Relaxed structures: Y2SbTe

In Y2SbTe, every Y atom was replaced by La, Er or Lu. Each began in the structure of Y2SbTe, and the atoms and the lattice relaxed within its symmetry.

Y2SbTe (Fd-3m), relaxed in PBEsol (VASP):
{"group": "Fd-3m", "origin": 2, "cell": {"a": 12.214}, "sites": [["Sb", "16d", 0, 0, 0.5], ["Te", "16c", 0, 0, 0], ["Y", "32e", 0.0033, 0.0033, 0.7467]]}

Lu2SbTe (Fd-3m), held on the lattice of Y2SbTe, relaxed in PBEsol (VASP):
{"group": "Fd-3m", "origin": 2, "cell": {"a": 12.214}, "sites": [["Lu", "32e", 0.0046, 0.0046, 0.7454], ["Sb", "16d", 0, 0, 0.5], ["Te", "16c", 0, 0, 0]]}
